Relaxed structures: In2GaAlO6

One point defect at a time was put into In2GaAlO6: O vacancy (next to 3 Ga); Ga-on-In antisite. The perfect cell has 30 atoms. Its lattice was held, and the atoms relaxed.

A neutral O vacancy (next to 3 Ga) in In2GaAlO6 (P-6m2), 30-atom cell, relaxed in PBE (VASP):
{"group": "P-62m", "cell": {"a": 5.766, "c": 12.123}, "sites": [["Al", "3f", 0, 0.6625, 0], ["Ga", "3g", 0, 0.3165, 0.5], ["In", "2e", 0, 0, 0.2373], ["In", "4h", "1/3", "2/3", 0.2496], ["O", "1a", 0, 0, 0], ["O", "2c", "1/3", "2/3", 0], ["O", "2d", "1/3", "2/3", 0.5], ["O", "6i", 0, 0.3225, 0.335], ["O", "6i", 0, 0.6615, 0.156]]}
